Relaxed structures: C12H12CrO6

Hydrostatic pressure was applied to C12H12CrO6. The atoms and the lattice relaxed at each pressure.

C12H12CrO6 (R3), relaxed in r2SCAN+D3(BJ) (our DFT code) (doubtful: two programs disagree under rVV10):
{"group": "R3", "cell": {"a": 12.348, "c": 6.792}, "sites": [["C", "9b", 0.0636, 0.9322, 0.7989], ["C", "9b", 0.1319, 0.0631, 0.7986], ["C", "9b", 0.1357, 0.0942, 0.2077], ["C", "9b", 0.1948, 0.3942, 0.4563], ["Cr", "3a", 0, 0, 0.0544], ["H", "9b", 0.0256, 0.3509, 0.3813], ["H", "9b", 0.1012, 0.5544, 0.4746], ["H", "9b", 0.1214, 0.7641, 0.5598], ["H", "9b", 0.1593, 0.7918, 0.3086], ["O", "9b", 0.066, 0.3389, 0.4978], ["O", "9b", 0.1769, 0.7354, 0.9663]]}

C12H12CrO6 (R3), relaxed in rVV10 (our DFT code) (doubtful: two programs disagree under rVV10):
{"group": "R3", "cell": {"a": 12.347, "c": 6.791}, "sites": [["C", "9b", 0.0653, 0.9332, 0.8017], ["C", "9b", 0.1328, 0.0649, 0.801], ["C", "9b", 0.1381, 0.0963, 0.2161], ["C", "9b", 0.1954, 0.8028, 0.4553], ["Cr", "3a", 0, 0, 0.0627], ["H", "9b", 0.0279, 0.3492, 0.366], ["H", "9b", 0.0996, 0.5514, 0.4763], ["H", "9b", 0.1193, 0.7646, 0.5641], ["H", "9b", 0.1516, 0.784, 0.3086], ["O", "9b", 0.0654, 0.3341, 0.486], ["O", "9b", 0.1729, 0.736, 0.972]]}

C12H12CrO6 (R3), relaxed in r2SCAN+rVV10 (our DFT code):
{"group": "R3", "cell": {"a": 12.291, "c": 6.756}, "sites": [["C", "9b", 0.0644, 0.9323, 0.7982], ["C", "9b", 0.1326, 0.0639, 0.7979], ["C", "9b", 0.1368, 0.0943, 0.2084], ["C", "9b", 0.1951, 0.3929, 0.4561], ["Cr", "3a", 0, 0, 0.0547], ["H", "9b", 0.0251, 0.3499, 0.3821], ["H", "9b", 0.0999, 0.553, 0.4744], ["H", "9b", 0.1191, 0.763, 0.5601], ["H", "9b", 0.1575, 0.7916, 0.3073], ["O", "9b", 0.0657, 0.3369, 0.4986], ["O", "9b", 0.1766, 0.7371, 0.9666]]}

C12H12CrO6 (R3), relaxed in HSE06+D3(BJ) (our DFT code):
{"group": "R3", "cell": {"a": 12.548, "c": 6.796}, "sites": [["C", "9b", 0.0606, 0.9318, 0.8017], ["C", "9b", 0.1295, 0.0601, 0.8011], ["C", "9b", 0.132, 0.0955, 0.2078], ["C", "9b", 0.1935, 0.3991, 0.4573], ["Cr", "3a", 0, 0, 0.0537], ["H", "9b", 0.028, 0.3552, 0.3726], ["H", "9b", 0.1054, 0.5594, 0.4761], ["H", "9b", 0.1303, 0.7688, 0.5634], ["H", "9b", 0.1637, 0.7906, 0.3112], ["O", "9b", 0.0673, 0.3468, 0.4922], ["O", "9b", 0.1754, 0.727, 0.9667]]}

C12H12CrO6 (R3), relaxed in LDA (CP2K):
{"group": "R3", "cell": {"a": 12.177, "c": 6.511}, "sites": [["C", "9b", 0.0638, 0.931, 0.803], ["C", "9b", 0.1335, 0.0634, 0.8021], ["C", "9b", 0.1351, 0.0959, 0.2173], ["C", "9b", 0.1919, 0.392, 0.4576], ["Cr", "3a", 0, 0, 0.0609], ["H", "9b", 0.0234, 0.353, 0.3485], ["H", "9b", 0.0972, 0.5527, 0.4808], ["H", "9b", 0.1236, 0.7716, 0.5731], ["H", "9b", 0.1528, 0.7873, 0.3061], ["O", "9b", 0.0605, 0.3379, 0.4824], ["O", "9b", 0.1715, 0.7325, 0.9767]]}

C12H12CrO6 (R3), at 0.5 GPa, relaxed in r2SCAN+D3(BJ) (our DFT code):
{"group": "R3", "cell": {"a": 12.197, "c": 6.719}, "sites": [["C", "9b", 0.0657, 0.9327, 0.7989], ["C", "9b", 0.1335, 0.0652, 0.7985], ["C", "9b", 0.1378, 0.0946, 0.2109], ["C", "9b", 0.1951, 0.804, 0.4558], ["Cr", "3a", 0, 0, 0.0569], ["H", "9b", 0.0258, 0.3485, 0.3773], ["H", "9b", 0.0984, 0.5508, 0.4751], ["H", "9b", 0.1168, 0.7625, 0.5617], ["H", "9b", 0.1535, 0.7887, 0.3072], ["O", "9b", 0.0652, 0.3338, 0.4948], ["O", "9b", 0.1759, 0.7384, 0.9688]]}

C12H12CrO6 (R3), at 0.5 GPa, relaxed in rVV10 (our DFT code):
{"group": "R3", "cell": {"a": 12.225, "c": 6.719}, "sites": [["C", "9b", 0.0662, 0.1334, 0.8016], ["C", "9b", 0.134, 0.0668, 0.8009], ["C", "9b", 0.1399, 0.0965, 0.2189], ["C", "9b", 0.1916, 0.8014, 0.4551], ["Cr", "3a", 0, 0, 0.0649], ["H", "9b", 0.0287, 0.3476, 0.3618], ["H", "9b", 0.0975, 0.5482, 0.4768], ["H", "9b", 0.1157, 0.7633, 0.5667], ["H", "9b", 0.1461, 0.7808, 0.3079], ["O", "9b", 0.0033, 0.4017, 0.1494], ["O", "9b", 0.1722, 0.739, 0.9739]]}

C12H12CrO6 (R3), at 0.5 GPa, relaxed in r2SCAN+rVV10 (our DFT code):
{"group": "R3", "cell": {"a": 12.15, "c": 6.693}, "sites": [["C", "9b", 0.0663, 0.9328, 0.7983], ["C", "9b", 0.134, 0.0659, 0.7979], ["C", "9b", 0.1387, 0.0945, 0.2112], ["C", "9b", 0.1938, 0.8038, 0.4557], ["Cr", "3a", 0, 0, 0.0569], ["H", "9b", 0.0251, 0.3476, 0.3785], ["H", "9b", 0.0974, 0.5498, 0.4748], ["H", "9b", 0.1149, 0.7616, 0.5616], ["H", "9b", 0.1524, 0.7891, 0.3061], ["O", "9b", 0.001, 0.3993, 0.1626], ["O", "9b", 0.1758, 0.74, 0.969]]}

C12H12CrO6 (R3), at 0.5 GPa, relaxed in HSE06+D3(BJ) (our DFT code):
{"group": "R3", "cell": {"a": 12.337, "c": 6.726}, "sites": [["C", "9b", 0.0635, 0.9326, 0.8017], ["C", "9b", 0.1316, 0.0631, 0.8011], ["C", "9b", 0.135, 0.0955, 0.2107], ["C", "9b", 0.1953, 0.3948, 0.4569], ["Cr", "3a", 0, 0, 0.056], ["H", "9b", 0.0284, 0.3522, 0.369], ["H", "9b", 0.1015, 0.5543, 0.4767], ["H", "9b", 0.1237, 0.7663, 0.5654], ["H", "9b", 0.1559, 0.7867, 0.3101], ["O", "9b", 0.0665, 0.3397, 0.489], ["O", "9b", 0.1751, 0.7323, 0.9688]]}

C12H12CrO6 (R3), at 1 GPa, relaxed in r2SCAN+D3(BJ) (our DFT code) (doubtful: two programs disagree under rVV10):
{"group": "R3", "cell": {"a": 12.092, "c": 6.654}, "sites": [["C", "9b", 0.0668, 0.134, 0.7989], ["C", "9b", 0.1345, 0.0668, 0.7984], ["C", "9b", 0.1393, 0.0949, 0.2135], ["C", "9b", 0.192, 0.803, 0.4556], ["Cr", "3a", 0, 0, 0.0589], ["H", "9b", 0.0262, 0.3471, 0.3737], ["H", "9b", 0.0965, 0.5482, 0.4755], ["H", "9b", 0.1137, 0.7615, 0.5638], ["H", "9b", 0.149, 0.7862, 0.3062], ["O", "9b", 0.003, 0.401, 0.1588], ["O", "9b", 0.175, 0.7405, 0.9708]]}

C12H12CrO6 (R3), at 1 GPa, relaxed in rVV10 (our DFT code) (doubtful: two programs disagree under rVV10):
{"group": "R3", "cell": {"a": 12.135, "c": 6.655}, "sites": [["C", "9b", 0.0657, 0.1343, 0.8013], ["C", "9b", 0.1349, 0.0682, 0.8006], ["C", "9b", 0.1413, 0.0966, 0.2213], ["C", "9b", 0.1887, 0.8003, 0.4551], ["Cr", "3a", 0, 0, 0.0667], ["H", "9b", 0.0295, 0.3466, 0.3581], ["H", "9b", 0.0959, 0.5457, 0.4771], ["H", "9b", 0.1133, 0.7624, 0.5693], ["H", "9b", 0.1417, 0.7781, 0.3075], ["O", "9b", 0.0063, 0.4045, 0.1466], ["O", "9b", 0.1717, 0.7412, 0.9756]]}

C12H12CrO6 (R3), at 1 GPa, relaxed in r2SCAN+rVV10 (our DFT code):
{"group": "R3", "cell": {"a": 12.054, "c": 6.632}, "sites": [["C", "9b", 0.0668, 0.1345, 0.7981], ["C", "9b", 0.135, 0.0673, 0.7977], ["C", "9b", 0.1401, 0.0948, 0.2137], ["C", "9b", 0.191, 0.8029, 0.4555], ["Cr", "3a", 0, 0, 0.0588], ["H", "9b", 0.0255, 0.3463, 0.3751], ["H", "9b", 0.0956, 0.5473, 0.4752], ["H", "9b", 0.1121, 0.7607, 0.5636], ["H", "9b", 0.1482, 0.7868, 0.3052], ["O", "9b", 0.0042, 0.402, 0.1601], ["O", "9b", 0.175, 0.7419, 0.9709]]}

C12H12CrO6 (R3), at 1 GPa, relaxed in HSE06+D3(BJ) (our DFT code):
{"group": "R3", "cell": {"a": 12.198, "c": 6.667}, "sites": [["C", "9b", 0.0655, 0.9331, 0.8016], ["C", "9b", 0.133, 0.0651, 0.8009], ["C", "9b", 0.137, 0.0954, 0.213], ["C", "9b", 0.1954, 0.8034, 0.4567], ["Cr", "3a", 0, 0, 0.0577], ["H", "9b", 0.0288, 0.3502, 0.3655], ["H", "9b", 0.099, 0.5508, 0.4772], ["H", "9b", 0.1195, 0.7648, 0.5674], ["H", "9b", 0.1503, 0.7837, 0.3095], ["O", "9b", 0.0659, 0.3351, 0.4862], ["O", "9b", 0.1748, 0.7357, 0.9707]]}

C12H12CrO6 (R3), at 1.5 GPa, relaxed in r2SCAN+D3(BJ) (our DFT code) (doubtful: two programs disagree under rVV10):
{"group": "R3", "cell": {"a": 12.01, "c": 6.597}, "sites": [["C", "9b", 0.0665, 0.1349, 0.7987], ["C", "9b", 0.1354, 0.068, 0.7982], ["C", "9b", 0.1405, 0.0952, 0.2157], ["C", "9b", 0.1895, 0.8021, 0.4555], ["Cr", "3a", 0, 0, 0.0606], ["H", "9b", 0.0266, 0.3461, 0.3704], ["H", "9b", 0.0951, 0.5461, 0.4758], ["H", "9b", 0.1114, 0.7607, 0.5657], ["H", "9b", 0.1453, 0.7841, 0.3055], ["O", "9b", 0.0057, 0.4034, 0.1566], ["O", "9b", 0.1742, 0.7422, 0.9724]]}

C12H12CrO6 (R3), at 1.5 GPa, relaxed in rVV10 (our DFT code) (doubtful: two programs disagree under rVV10):
{"group": "R3", "cell": {"a": 12.064, "c": 6.596}, "sites": [["C", "9b", 0.0653, 0.135, 0.801], ["C", "9b", 0.1356, 0.0694, 0.8003], ["C", "9b", 0.1424, 0.0967, 0.2234], ["C", "9b", 0.1863, 0.7993, 0.4551], ["Cr", "3a", 0, 0, 0.0683], ["H", "9b", 0.0303, 0.3459, 0.3548], ["H", "9b", 0.0946, 0.5437, 0.4773], ["H", "9b", 0.1114, 0.7617, 0.5717], ["H", "9b", 0.1379, 0.7757, 0.3072], ["O", "9b", 0.0086, 0.4069, 0.1442], ["O", "9b", 0.1713, 0.7431, 0.9769]]}

C12H12CrO6 (R3), at 1.5 GPa, relaxed in r2SCAN+rVV10 (our DFT code):
{"group": "R3", "cell": {"a": 11.979, "c": 6.578}, "sites": [["C", "9b", 0.0665, 0.1353, 0.7979], ["C", "9b", 0.1358, 0.0684, 0.7975], ["C", "9b", 0.1412, 0.0951, 0.2159], ["C", "9b", 0.1886, 0.8021, 0.4553], ["Cr", "3a", 0, 0, 0.0604], ["H", "9b", 0.026, 0.3454, 0.3719], ["H", "9b", 0.0943, 0.5453, 0.4755], ["H", "9b", 0.11, 0.7599, 0.5655], ["H", "9b", 0.1448, 0.7847, 0.3045], ["O", "9b", 0.0067, 0.4041, 0.158], ["O", "9b", 0.1742, 0.7434, 0.9725]]}

C12H12CrO6 (R3), at 1.5 GPa, relaxed in HSE06+D3(BJ) (our DFT code):
{"group": "R3", "cell": {"a": 12.1, "c": 6.606}, "sites": [["C", "9b", 0.0665, 0.1334, 0.8013], ["C", "9b", 0.134, 0.0666, 0.8007], ["C", "9b", 0.1384, 0.0956, 0.2153], ["C", "9b", 0.1924, 0.8024, 0.4565], ["Cr", "3a", 0, 0, 0.0594], ["H", "9b", 0.0293, 0.349, 0.3625], ["H", "9b", 0.0972, 0.5483, 0.4774], ["H", "9b", 0.1167, 0.7638, 0.5694], ["H", "9b", 0.146, 0.7813, 0.3088], ["O", "9b", 0.0014, 0.4004, 0.1506], ["O", "9b", 0.1742, 0.738, 0.9724]]}

C12H12CrO6 (R3), at 1.5 GPa, relaxed in LDA (CP2K):
{"group": "R3", "cell": {"a": 11.876, "c": 6.369}, "sites": [["C", "9b", 0.0676, 0.136, 0.8028], ["C", "9b", 0.1366, 0.0681, 0.8019], ["C", "9b", 0.1399, 0.0963, 0.2226], ["C", "9b", 0.1905, 0.8048, 0.4573], ["Cr", "3a", 0, 0, 0.0655], ["H", "9b", 0.0256, 0.3503, 0.3417], ["H", "9b", 0.0916, 0.5448, 0.483], ["H", "9b", 0.1136, 0.7676, 0.5776], ["H", "9b", 0.1402, 0.7804, 0.3043], ["O", "9b", 0.0059, 0.399, 0.1431], ["O", "9b", 0.1696, 0.7402, 0.9786]]}
